Crystal record: Co3Ni2Pd (P-3m1)

Co3Ni2Pd was built from Co3Ni2Cu (P-3m1; itself made from Ni by substitution) by replacing Cu by Pd.

We optimised the atoms and lattice with plane-wave PBE in Quantum ESPRESSO, keeping the symmetry. For comparison we relaxed it with the machine-learned potential SevenNet-l3i5 and rev-vdW-DF2 (VASP).

Computing times, on virtual CPUs of a shared server
Method | k-points | One run
PBE (Quantum ESPRESSO) | 17×17×3 | 6.9 min on 8 CPUs
rev-vdW-DF2 (VASP) | 17×17×3 | not given
SevenNet-l3i5 | n/a | under 1 s on 1 CPU
One run is the wall time to compute the 6-atom cell from scratch, at fixed geometry with those k-points, plus any analysis of its bands, orbitals and charges, which differs between methods.

The density of states is a broadened average over interpolated bands, and can be 20% or more from the value at the Fermi level itself. The spins were started parallel, and another order may lie lower.

The crystal is trigonal (P-3m1). Its primitive cell in extended XYZ format, in Å:
6
Lattice="2.5658 0 0 -1.2829 2.222 0 0 0 12.3957" pbc="T T T"
Co 0 1.481 8.195
Co 0 0 6.198
Co 1.283 0.741 4.201
Ni 0 1.481 2.229
Ni 1.283 0.741 10.166
Pd 0 0 0

At 0 K, SevenNet-l3i5 finds no imaginary vibration at the zone centre. In PBE it is unstable against its elements.

Property | PBE | SevenNet-l3i5 | rev-vdW-DF2
Formation energy (eV/atom) | 0.055 | 0.009 | 0.061
Spin moment per atom (μB) | 1.13 | n/a | 1.08
Volume per atom (Å³) | 11.78 | 11.71 | 11.48
Bulk modulus (GPa) | n/a | 254 | n/a
Density of states at E_F (states/eV per atom) | 1.17 | n/a | 1.19

It has no band gap in PBE, and the states at the Fermi level are mainly Co d and Ni d.